Relaxed structures: SrPt3Si2

In SrPt3Si2, every Pt atom was replaced by Ni, Cu or Ag. Each began in the structure of SrPt3Si2, and the atoms and the lattice relaxed within its symmetry.

SrPt3Si2 (P6/mmm), relaxed in optB88-vdW (VASP):
{"group": "P6/mmm", "cell": {"a": 5.768, "c": 3.771}, "sites": [["Pt", "3g", 0, 0.5, 0.5], ["Si", "2c", "1/3", "2/3", 0], ["Sr", "1a", 0, 0, 0]]}

SrPt3Si2 (P6/mmm), relaxed in vdW-DF2 (VASP):
{"group": "P6/mmm", "cell": {"a": 6.009, "c": 3.79}, "sites": [["Pt", "3g", 0, 0.5, 0.5], ["Si", "2c", "1/3", "2/3", 0], ["Sr", "1a", 0, 0, 0]]}

SrPt3Si2 (P6/mmm), relaxed in revTPSS (VASP):
{"group": "P6/mmm", "cell": {"a": 5.638, "c": 3.774}, "sites": [["Pt", "3g", 0, 0.5, 0.5], ["Si", "2c", "1/3", "2/3", 0], ["Sr", "1a", 0, 0, 0]]}

SrNi3Si2 (P6/mmm), unstable to distortion according to a learned potential, relaxed in PBEsol (our DFT code):
{"group": "P6/mmm", "cell": {"a": 5.337, "c": 3.52}, "sites": [["Ni", "3g", 0, 0.5, 0.5], ["Si", "2c", "1/3", "2/3", 0], ["Sr", "1a", 0, 0, 0]]}

SrNi3Si2 (P6/mmm), unstable to distortion according to a learned potential, relaxed in optB88-vdW (VASP):
{"group": "P6/mmm", "cell": {"a": 5.448, "c": 3.538}, "sites": [["Ni", "3g", 0, 0.5, 0.5], ["Si", "2c", "1/3", "2/3", 0], ["Sr", "1a", 0, 0, 0]]}

SrNi3Si2 (P6/mmm), unstable to distortion according to a learned potential, relaxed in vdW-DF2 (VASP):
{"group": "P6/mmm", "cell": {"a": 5.608, "c": 3.583}, "sites": [["Ni", "3g", 0, 0.5, 0.5], ["Si", "2c", "1/3", "2/3", 0], ["Sr", "1a", 0, 0, 0]]}

SrNi3Si2 (P6/mmm), unstable to distortion according to a learned potential, relaxed in revTPSS (VASP):
{"group": "P6/mmm", "cell": {"a": 5.337, "c": 3.526}, "sites": [["Ni", "3g", 0, 0.5, 0.5], ["Si", "2c", "1/3", "2/3", 0], ["Sr", "1a", 0, 0, 0]]}

SrCu3Si2 (P6/mmm), relaxed in PBEsol (our DFT code):
{"group": "P6/mmm", "cell": {"a": 5.422, "c": 3.7}, "sites": [["Cu", "3g", 0, 0.5, 0.5], ["Si", "2c", "1/3", "2/3", 0], ["Sr", "1a", 0, 0, 0]]}

SrCu3Si2 (P6/mmm), relaxed in optB88-vdW (VASP):
{"group": "P6/mmm", "cell": {"a": 5.544, "c": 3.741}, "sites": [["Cu", "3g", 0, 0.5, 0.5], ["Si", "2c", "1/3", "2/3", 0], ["Sr", "1a", 0, 0, 0]]}

SrCu3Si2 (P6/mmm), relaxed in vdW-DF2 (VASP):
{"group": "P6/mmm", "cell": {"a": 5.735, "c": 3.829}, "sites": [["Cu", "3g", 0, 0.5, 0.5], ["Si", "2c", "1/3", "2/3", 0], ["Sr", "1a", 0, 0, 0]]}

SrCu3Si2 (P6/mmm), relaxed in revTPSS (VASP):
{"group": "P6/mmm", "cell": {"a": 5.411, "c": 3.714}, "sites": [["Cu", "3g", 0, 0.5, 0.5], ["Si", "2c", "1/3", "2/3", 0], ["Sr", "1a", 0, 0, 0]]}

SrAg3Si2 (P6/mmm), unstable to distortion according to a learned potential, relaxed in PBEsol (our DFT code):
{"group": "P6/mmm", "cell": {"a": 5.777, "c": 4.032}, "sites": [["Ag", "3g", 0, 0.5, 0.5], ["Si", "2c", "1/3", "2/3", 0], ["Sr", "1a", 0, 0, 0]]}

SrAg3Si2 (P6/mmm), unstable to distortion according to a learned potential, relaxed in optB88-vdW (VASP):
{"group": "P6/mmm", "cell": {"a": 5.878, "c": 4.128}, "sites": [["Ag", "3g", 0, 0.5, 0.5], ["Si", "2c", "1/3", "2/3", 0], ["Sr", "1a", 0, 0, 0]]}

SrAg3Si2 (P6/mmm), unstable to distortion according to a learned potential, relaxed in vdW-DF2 (VASP):
{"group": "P6/mmm", "cell": {"a": 6.099, "c": 4.298}, "sites": [["Ag", "3g", 0, 0.5, 0.5], ["Si", "2c", "1/3", "2/3", 0], ["Sr", "1a", 0, 0, 0]]}

SrAg3Si2 (P6/mmm), unstable to distortion according to a learned potential, relaxed in revTPSS (VASP):
{"group": "P6/mmm", "cell": {"a": 5.773, "c": 4.068}, "sites": [["Ag", "3g", 0, 0.5, 0.5], ["Si", "2c", "1/3", "2/3", 0], ["Sr", "1a", 0, 0, 0]]}

SrCu3Si2 (P6/mmm), held on the lattice of SrPt3Si2, relaxed in r2SCAN (our DFT code):
{"group": "P6/mmm", "cell": {"a": 5.699, "c": 3.752}, "sites": [["Cu", "3g", 0, 0.5, 0.5], ["Si", "2c", "1/3", "2/3", 0], ["Sr", "1a", 0, 0, 0]]}

SrCu3Si2 (P6/mmm), held on the lattice of SrPt3Si2, relaxed in PBEsol (our DFT code):
{"group": "P6/mmm", "cell": {"a": 5.64, "c": 3.766}, "sites": [["Cu", "3g", 0, 0.5, 0.5], ["Si", "2c", "1/3", "2/3", 0], ["Sr", "1a", 0, 0, 0]]}

SrCu3Si2 (P6/mmm), held on the lattice of SrPt3Si2, relaxed in optB88-vdW (VASP):
{"group": "P6/mmm", "cell": {"a": 5.768, "c": 3.771}, "sites": [["Cu", "3g", 0, 0.5, 0.5], ["Si", "2c", "1/3", "2/3", 0], ["Sr", "1a", 0, 0, 0]]}

SrCu3Si2 (P6/mmm), held on the lattice of SrPt3Si2, relaxed in vdW-DF2 (VASP):
{"group": "P6/mmm", "cell": {"a": 6.01, "c": 3.79}, "sites": [["Cu", "3g", 0, 0.5, 0.5], ["Si", "2c", "1/3", "2/3", 0], ["Sr", "1a", 0, 0, 0]]}

SrCu3Si2 (P6/mmm), held on the lattice of SrPt3Si2, relaxed in revTPSS (VASP):
{"group": "P6/mmm", "cell": {"a": 5.637, "c": 3.774}, "sites": [["Cu", "3g", 0, 0.5, 0.5], ["Si", "2c", "1/3", "2/3", 0], ["Sr", "1a", 0, 0, 0]]}
